Tetragonal Sr5Pd from first principles

Sr5Pd was derived from Sr5Ag (P4/mmm) by replacing Ag by Pd.

Structure relaxed by r2SCAN in our DFT code. Relaxed separately: the hybrid HSE06 (our DFT code), PBEsol (our DFT code) and the machine-learned potential SevenNet-0.

Computing times, on virtual CPUs of a shared AMD EPYC server
Method | k-points | One run
r2SCAN (our DFT code) | 10×10×3 | 53 s on 1 CPU
r2SCAN (VASP) | 10×10×3 | not given
PBEsol (our DFT code) | 10×10×3 | 31 s on 1 CPU
r2SCAN+D3(BJ)-ATM (our DFT code) | 10×10×3 | 35 s on 1 CPU
HSE06 (our DFT code) | 8×8×3 | 42 s on 6 CPUs
SevenNet-0 | n/a | under 1 s on 1 CPU
One run is the wall time to compute the 6-atom cell from scratch, at fixed geometry with those k-points, plus any analysis of its bands, orbitals and charges, which differs between methods.

HSE06 tends to make a metal's bands too wide and its moments too large, so a GGA is often nearer to measurement. The density of states is a broadened average over interpolated bands, and can be 20% or more from the value at the Fermi level itself.

data_Sr5Pd
_symmetry_space_group_name_H-M 'P4/mmm'
_symmetry_Int_Tables_number 123
_cell_length_a 3.96
_cell_length_b 3.96
_cell_length_c 16.969
_cell_angle_alpha 90
_cell_angle_beta 90
_cell_angle_gamma 90
loop_
_atom_site_label
_atom_site_fract_x
_atom_site_fract_y
_atom_site_fract_z
Sr1 0 0 0
Sr2 0 0 0.3973
Sr3 0.5 0.5 0.1968
Pd1 0.5 0.5 0.5

Formation energy (eV/atom): r2SCAN gives −0.166, HSE06 gives −0.194, PBEsol gives −0.152, SevenNet-0 gives −0.193
Volume per atom (Å³): r2SCAN gives 44.34, HSE06 gives 45.16, PBEsol gives 41.52, SevenNet-0 gives 43.81
Bulk modulus (GPa): PBEsol gives 18, SevenNet-0 gives 16
Density of states at E_F (states/eV per atom): r2SCAN gives 0.88, HSE06 gives 0.72, PBEsol gives 0.91
Shear modulus (GPa): PBEsol gives 9, SevenNet-0 gives 7
Debye temperature from elasticity (K): PBEsol gives 148, SevenNet-0 gives 132
Highest phonon at Γ (cm⁻¹): HSE06 gives 130, PBEsol gives 135, SevenNet-0 gives 110

It has no band gap in r2SCAN. It has none in HSE06 either. Local-orbital LDA in the program SIESTA disagrees on the volume per atom, giving 37.82 Å³.

At 0 K, PBEsol finds no imaginary vibration at the zone centre.